Relaxed structures: CsSnSb

Films of CsSnSb were cut with (010) or (110) faces. Each has the bulk's composition, and bare surfaces. Indices refer to the conventional cell of the ordered crystal (C2/m). The in-plane lattice was held at the bulk's, and all atoms relaxed.

The (010) surface of CsSnSb (C2/m), 8.9 Å film, relaxed in r2SCAN:
24
Lattice="13.0573 0.067 0 -0.7993 8.669 0 0 0 19.6504" pbc="T T F"
Sn 3.379 0.912 6.078
Sn 8.879 7.824 6.078
Cs 7.189 2.273 6.419
Cs 5.069 6.463 6.419
Sb 2.545 3.52 6.492
Sb 9.713 5.216 6.492
Cs 12.16 2.292 8.217
Cs 0.098 6.444 8.217
Sb 4.14 0.316 8.788
Sb 8.118 8.42 8.788
Sn 4.045 3.268 8.902
Sn 8.213 5.468 8.902
Sn 2.084 1.1 10.748
Sn 10.174 7.636 10.748
Sb 1.989 4.052 10.862
Sb 10.269 4.684 10.862
Cs 7.026 2.143 11.433
Cs 5.232 6.593 11.433
Sb 3.584 0.848 13.159
Cs 11.997 2.162 13.231
Cs 0.261 6.574 13.231
Sb 8.674 7.888 13.159
Sn 2.75 3.456 13.573
Sn 9.508 5.28 13.573

The (010) surface of CsSnSb (C2/m), 8.9 Å film, relaxed in PBEsol:
24
Lattice="12.5111 0 0 -0.8097 8.543 0 0 0 19.6504" pbc="T T F"
Sn 3.215 0.863 6.109
Sn 8.486 7.68 6.109
Cs 6.898 2.18 6.41
Cs 4.803 6.363 6.41
Sb 2.4 3.477 6.494
Sb 9.301 5.066 6.494
Cs 11.67 2.203 8.264
Cs 0.031 6.34 8.264
Sb 3.997 0.276 8.812
Sb 7.704 8.267 8.812
Sn 3.904 3.214 8.89
Sn 7.797 5.329 8.89
Sn 1.946 1.058 10.761
Sb 1.853 3.995 10.838
Sb 9.848 4.548 10.838
Sn 9.755 7.485 10.761
Cs 6.692 2.069 11.387
Cs 5.01 6.474 11.387
Sb 3.45 0.795 13.156
Cs 11.464 2.092 13.24
Cs 0.238 6.452 13.24
Sb 8.251 7.748 13.156
Sn 2.635 3.409 13.541
Sn 9.066 5.134 13.541

The (110) surface of CsSnSb (C2/m), 8.4 Å film, relaxed in r2SCAN:
12
Lattice="7.8468 -0.0721 0 -3.5757 7.6582 0 0 0 19.8994" pbc="T T F"
Sn 5.208 0.5 6.432
Sb 0.984 5.475 6.699
Cs 4.927 4.525 7.319
Cs 1.584 1.664 7.834
Sb 5.732 1.093 9.195
Sn 0.72 6.185 9.443
Sn 4.027 6.803 10.456
Sb 2.591 4.237 10.705
Cs -1.107 3.738 12.065
Cs 3.397 0.805 12.58
Sb 3.764 7.514 13.2
Sn 3.115 4.83 13.468

The (110) surface of CsSnSb (C2/m), 8.4 Å film, relaxed in PBEsol:
12
Lattice="7.5757 -0.0003 0 -3.3837 7.4881 0 0 0 19.8994" pbc="T T F"
Sn 5.001 0.592 6.506
Sb 0.891 5.416 6.722
Cs 4.71 4.504 7.332
Cs 1.482 1.673 7.835
Sb 5.507 1.178 9.27
Sn 0.683 6.11 9.469
Sn 4.017 6.687 10.43
Sb 2.577 4.13 10.629
Cs -0.973 3.636 12.064
Cs 3.374 0.805 12.567
Sb 3.81 7.38 13.177
Sn 3.083 4.717 13.394
